Relaxed structures: CaCd2Zn2Te5

A uniaxial stress strained CaCd2Zn2Te5 along [0001]. Positive strain is tensile. Indices refer to the conventional cell of the ordered crystal (R3m). The atoms and the rest of the lattice relaxed, so that the only stress is the imposed one.

CaCd2Zn2Te5 (R3m), relaxed in r2SCAN+rVV10:
{"group": "R3m", "cell": {"a": 4.504, "c": 57.091}, "sites": [["Ca", "3a", 0, 0, 0.4013], ["Cd", "3a", 0, 0, 0.2003], ["Cd", "3a", 0, 0, 0.6009], ["Te", "3a", 0, 0, 0.0433], ["Te", "3a", 0, 0, 0.2494], ["Te", "3a", 0, 0, 0.4555], ["Te", "3a", 0, 0, 0.6502], ["Te", "3a", 0, 0, 0.8491], ["Zn", "3a", 0, 0, 0.8031], ["Zn", "3a", 0, 0, 0.997]]}

CaCd2Zn2Te5 (R3m), -1.5% uniaxial strain along [0001], relaxed in HSE06:
{"group": "R3m", "cell": {"a": 4.573, "c": 56.501}, "sites": [["Ca", "3a", 0, 0, 0.401], ["Cd", "3a", 0, 0, 0.1999], ["Cd", "3a", 0, 0, 0.6004], ["Te", "3a", 0, 0, 0.0438], ["Te", "3a", 0, 0, 0.2497], ["Te", "3a", 0, 0, 0.4556], ["Te", "3a", 0, 0, 0.6503], ["Te", "3a", 0, 0, 0.8495], ["Zn", "3a", 0, 0, 0.8028], ["Zn", "3a", 0, 0, 0.9969]]}

CaCd2Zn2Te5 (R3m), -1.5% uniaxial strain along [0001], relaxed in PBEsol:
{"group": "R3m", "cell": {"a": 4.507, "c": 56.024}, "sites": [["Ca", "3a", 0, 0, 0.5987], ["Cd", "3a", 0, 0, 0.3995], ["Cd", "3a", 0, 0, 0.8], ["Te", "3a", 0, 0, 0.1506], ["Te", "3a", 0, 0, 0.3497], ["Te", "3a", 0, 0, 0.5441], ["Te", "3a", 0, 0, 0.7503], ["Te", "3a", 0, 0, 0.9565], ["Zn", "3a", 0, 0, 0.0033], ["Zn", "3a", 0, 0, 0.1972]]}

CaCd2Zn2Te5 (R3m), -1.5% uniaxial strain along [0001], relaxed in r2SCAN:
{"group": "R3m", "cell": {"a": 4.557, "c": 56.46}, "sites": [["Ca", "3a", 0, 0, 0.4011], ["Cd", "3a", 0, 0, 0.1999], ["Cd", "3a", 0, 0, 0.6006], ["Te", "3a", 0, 0, 0.0437], ["Te", "3a", 0, 0, 0.2497], ["Te", "3a", 0, 0, 0.4556], ["Te", "3a", 0, 0, 0.6504], ["Te", "3a", 0, 0, 0.8493], ["Zn", "3a", 0, 0, 0.8028], ["Zn", "3a", 0, 0, 0.9969]]}

CaCd2Zn2Te5 (R3m), -1.5% uniaxial strain along [0001], relaxed in r2SCAN+rVV10:
{"group": "R3m", "cell": {"a": 4.526, "c": 56.236}, "sites": [["Ca", "3a", 0, 0, 0.5987], ["Cd", "3a", 0, 0, 0.3994], ["Cd", "3a", 0, 0, 0.8], ["Te", "3a", 0, 0, 0.1507], ["Te", "3a", 0, 0, 0.3496], ["Te", "3a", 0, 0, 0.5443], ["Te", "3a", 0, 0, 0.7504], ["Te", "3a", 0, 0, 0.9565], ["Zn", "3a", 0, 0, 0.0033], ["Zn", "3a", 0, 0, 0.1972]]}

CaCd2Zn2Te5 (R3m), -0.75% uniaxial strain along [0001], relaxed in HSE06:
{"group": "R3m", "cell": {"a": 4.563, "c": 56.931}, "sites": [["Ca", "3a", 0, 0, 0.5989], ["Cd", "3a", 0, 0, 0.3995], ["Cd", "3a", 0, 0, 0.7999], ["Te", "3a", 0, 0, 0.1506], ["Te", "3a", 0, 0, 0.3498], ["Te", "3a", 0, 0, 0.5445], ["Te", "3a", 0, 0, 0.7504], ["Te", "3a", 0, 0, 0.9563], ["Zn", "3a", 0, 0, 0.003], ["Zn", "3a", 0, 0, 0.197]]}

CaCd2Zn2Te5 (R3m), -0.75% uniaxial strain along [0001], relaxed in PBEsol:
{"group": "R3m", "cell": {"a": 4.496, "c": 56.451}, "sites": [["Ca", "3a", 0, 0, 0.4013], ["Cd", "3a", 0, 0, 0.2002], ["Cd", "3a", 0, 0, 0.6007], ["Te", "3a", 0, 0, 0.0433], ["Te", "3a", 0, 0, 0.2496], ["Te", "3a", 0, 0, 0.4557], ["Te", "3a", 0, 0, 0.6502], ["Te", "3a", 0, 0, 0.8493], ["Zn", "3a", 0, 0, 0.803], ["Zn", "3a", 0, 0, 0.9968]]}

CaCd2Zn2Te5 (R3m), -0.75% uniaxial strain along [0001], relaxed in r2SCAN:
{"group": "R3m", "cell": {"a": 4.546, "c": 56.89}, "sites": [["Ca", "3a", 0, 0, 0.4012], ["Cd", "3a", 0, 0, 0.2001], ["Cd", "3a", 0, 0, 0.6007], ["Te", "3a", 0, 0, 0.0436], ["Te", "3a", 0, 0, 0.2496], ["Te", "3a", 0, 0, 0.4555], ["Te", "3a", 0, 0, 0.6503], ["Te", "3a", 0, 0, 0.8492], ["Zn", "3a", 0, 0, 0.8029], ["Zn", "3a", 0, 0, 0.997]]}

CaCd2Zn2Te5 (R3m), -0.75% uniaxial strain along [0001], relaxed in r2SCAN+rVV10:
{"group": "R3m", "cell": {"a": 4.515, "c": 56.664}, "sites": [["Ca", "3a", 0, 0, 0.4013], ["Cd", "3a", 0, 0, 0.2001], ["Cd", "3a", 0, 0, 0.6008], ["Te", "3a", 0, 0, 0.0434], ["Te", "3a", 0, 0, 0.2495], ["Te", "3a", 0, 0, 0.4556], ["Te", "3a", 0, 0, 0.6503], ["Te", "3a", 0, 0, 0.8492], ["Zn", "3a", 0, 0, 0.8029], ["Zn", "3a", 0, 0, 0.9969]]}

CaCd2Zn2Te5 (R3m), +0.75% uniaxial strain along [0001], relaxed in HSE06:
{"group": "R3m", "cell": {"a": 4.542, "c": 57.791}, "sites": [["Ca", "3a", 0, 0, 0.4011], ["Cd", "3a", 0, 0, 0.2004], ["Cd", "3a", 0, 0, 0.6008], ["Te", "3a", 0, 0, 0.0434], ["Te", "3a", 0, 0, 0.2494], ["Te", "3a", 0, 0, 0.4553], ["Te", "3a", 0, 0, 0.65], ["Te", "3a", 0, 0, 0.8492], ["Zn", "3a", 0, 0, 0.8032], ["Zn", "3a", 0, 0, 0.9972]]}

CaCd2Zn2Te5 (R3m), +0.75% uniaxial strain along [0001], relaxed in PBEsol:
{"group": "R3m", "cell": {"a": 4.475, "c": 57.304}, "sites": [["Ca", "3a", 0, 0, 0.5986], ["Cd", "3a", 0, 0, 0.399], ["Cd", "3a", 0, 0, 0.7995], ["Te", "3a", 0, 0, 0.1509], ["Te", "3a", 0, 0, 0.35], ["Te", "3a", 0, 0, 0.5445], ["Te", "3a", 0, 0, 0.7506], ["Te", "3a", 0, 0, 0.9569], ["Zn", "3a", 0, 0, 0.003], ["Zn", "3a", 0, 0, 0.1968]]}

CaCd2Zn2Te5 (R3m), +0.75% uniaxial strain along [0001], relaxed in r2SCAN:
{"group": "R3m", "cell": {"a": 4.525, "c": 57.749}, "sites": [["Ca", "3a", 0, 0, 0.4012], ["Cd", "3a", 0, 0, 0.2003], ["Cd", "3a", 0, 0, 0.601], ["Te", "3a", 0, 0, 0.0433], ["Te", "3a", 0, 0, 0.2494], ["Te", "3a", 0, 0, 0.4553], ["Te", "3a", 0, 0, 0.6501], ["Te", "3a", 0, 0, 0.849], ["Zn", "3a", 0, 0, 0.8031], ["Zn", "3a", 0, 0, 0.9972]]}

CaCd2Zn2Te5 (R3m), +0.75% uniaxial strain along [0001], relaxed in r2SCAN+rVV10:
{"group": "R3m", "cell": {"a": 4.494, "c": 57.52}, "sites": [["Ca", "3a", 0, 0, 0.4014], ["Cd", "3a", 0, 0, 0.2004], ["Cd", "3a", 0, 0, 0.6011], ["Te", "3a", 0, 0, 0.0431], ["Te", "3a", 0, 0, 0.2493], ["Te", "3a", 0, 0, 0.4554], ["Te", "3a", 0, 0, 0.6501], ["Te", "3a", 0, 0, 0.849], ["Zn", "3a", 0, 0, 0.8032], ["Zn", "3a", 0, 0, 0.9971]]}

CaCd2Zn2Te5 (R3m), +1.5% uniaxial strain along [0001], relaxed in HSE06:
{"group": "R3m", "cell": {"a": 4.533, "c": 58.222}, "sites": [["Ca", "3a", 0, 0, 0.4012], ["Cd", "3a", 0, 0, 0.2005], ["Cd", "3a", 0, 0, 0.6009], ["Te", "3a", 0, 0, 0.0433], ["Te", "3a", 0, 0, 0.2494], ["Te", "3a", 0, 0, 0.4552], ["Te", "3a", 0, 0, 0.6499], ["Te", "3a", 0, 0, 0.8491], ["Zn", "3a", 0, 0, 0.8033], ["Zn", "3a", 0, 0, 0.9972]]}

CaCd2Zn2Te5 (R3m), +1.5% uniaxial strain along [0001], relaxed in PBEsol:
{"group": "R3m", "cell": {"a": 4.465, "c": 57.73}, "sites": [["Ca", "3a", 0, 0, 0.5986], ["Cd", "3a", 0, 0, 0.3989], ["Cd", "3a", 0, 0, 0.7994], ["Te", "3a", 0, 0, 0.151], ["Te", "3a", 0, 0, 0.3501], ["Te", "3a", 0, 0, 0.5446], ["Te", "3a", 0, 0, 0.7507], ["Te", "3a", 0, 0, 0.9571], ["Zn", "3a", 0, 0, 0.0029], ["Zn", "3a", 0, 0, 0.1967]]}

CaCd2Zn2Te5 (R3m), +1.5% uniaxial strain along [0001], relaxed in r2SCAN:
{"group": "R3m", "cell": {"a": 4.515, "c": 58.179}, "sites": [["Ca", "3a", 0, 0, 0.5988], ["Cd", "3a", 0, 0, 0.3989], ["Cd", "3a", 0, 0, 0.7995], ["Te", "3a", 0, 0, 0.1511], ["Te", "3a", 0, 0, 0.3499], ["Te", "3a", 0, 0, 0.5448], ["Te", "3a", 0, 0, 0.7507], ["Te", "3a", 0, 0, 0.9568], ["Zn", "3a", 0, 0, 0.0027], ["Zn", "3a", 0, 0, 0.1967]]}

CaCd2Zn2Te5 (R3m), +1.5% uniaxial strain along [0001], relaxed in r2SCAN+rVV10:
{"group": "R3m", "cell": {"a": 4.484, "c": 57.949}, "sites": [["Ca", "3a", 0, 0, 0.4014], ["Cd", "3a", 0, 0, 0.2006], ["Cd", "3a", 0, 0, 0.6012], ["Te", "3a", 0, 0, 0.043], ["Te", "3a", 0, 0, 0.2492], ["Te", "3a", 0, 0, 0.4553], ["Te", "3a", 0, 0, 0.65], ["Te", "3a", 0, 0, 0.8488], ["Zn", "3a", 0, 0, 0.8033], ["Zn", "3a", 0, 0, 0.9972]]}

CaCd2Zn2Te5 (R3m), +1.5% uniaxial strain along [0001], other dimensions held, relaxed in HSE06:
{"group": "R3m", "cell": {"a": 4.552, "c": 58.222}, "sites": [["Ca", "3a", 0, 0, 0.5989], ["Cd", "3a", 0, 0, 0.3992], ["Cd", "3a", 0, 0, 0.7996], ["Te", "3a", 0, 0, 0.1508], ["Te", "3a", 0, 0, 0.3501], ["Te", "3a", 0, 0, 0.5448], ["Te", "3a", 0, 0, 0.7506], ["Te", "3a", 0, 0, 0.9566], ["Zn", "3a", 0, 0, 0.0028], ["Zn", "3a", 0, 0, 0.1967]]}

CaCd2Zn2Te5 (R3m), +1.5% uniaxial strain along [0001], other dimensions held, relaxed in PBEsol:
{"group": "R3m", "cell": {"a": 4.485, "c": 57.73}, "sites": [["Ca", "3a", 0, 0, 0.4013], ["Cd", "3a", 0, 0, 0.2005], ["Cd", "3a", 0, 0, 0.601], ["Te", "3a", 0, 0, 0.043], ["Te", "3a", 0, 0, 0.2493], ["Te", "3a", 0, 0, 0.4555], ["Te", "3a", 0, 0, 0.6499], ["Te", "3a", 0, 0, 0.8491], ["Zn", "3a", 0, 0, 0.8033], ["Zn", "3a", 0, 0, 0.997]]}

CaCd2Zn2Te5 (R3m), +1.5% uniaxial strain along [0001], other dimensions held, relaxed in r2SCAN:
{"group": "R3m", "cell": {"a": 4.535, "c": 58.179}, "sites": [["Ca", "3a", 0, 0, 0.4012], ["Cd", "3a", 0, 0, 0.2004], ["Cd", "3a", 0, 0, 0.601], ["Te", "3a", 0, 0, 0.0432], ["Te", "3a", 0, 0, 0.2493], ["Te", "3a", 0, 0, 0.4553], ["Te", "3a", 0, 0, 0.6501], ["Te", "3a", 0, 0, 0.849], ["Zn", "3a", 0, 0, 0.8033], ["Zn", "3a", 0, 0, 0.9973]]}

CaCd2Zn2Te5 (R3m), +1.5% uniaxial strain along [0001], other dimensions held, relaxed in r2SCAN+rVV10:
{"group": "R3m", "cell": {"a": 4.505, "c": 57.949}, "sites": [["Ca", "3a", 0, 0, 0.5987], ["Cd", "3a", 0, 0, 0.3989], ["Cd", "3a", 0, 0, 0.7995], ["Te", "3a", 0, 0, 0.1511], ["Te", "3a", 0, 0, 0.35], ["Te", "3a", 0, 0, 0.5447], ["Te", "3a", 0, 0, 0.7507], ["Te", "3a", 0, 0, 0.9569], ["Zn", "3a", 0, 0, 0.0029], ["Zn", "3a", 0, 0, 0.1967]]}
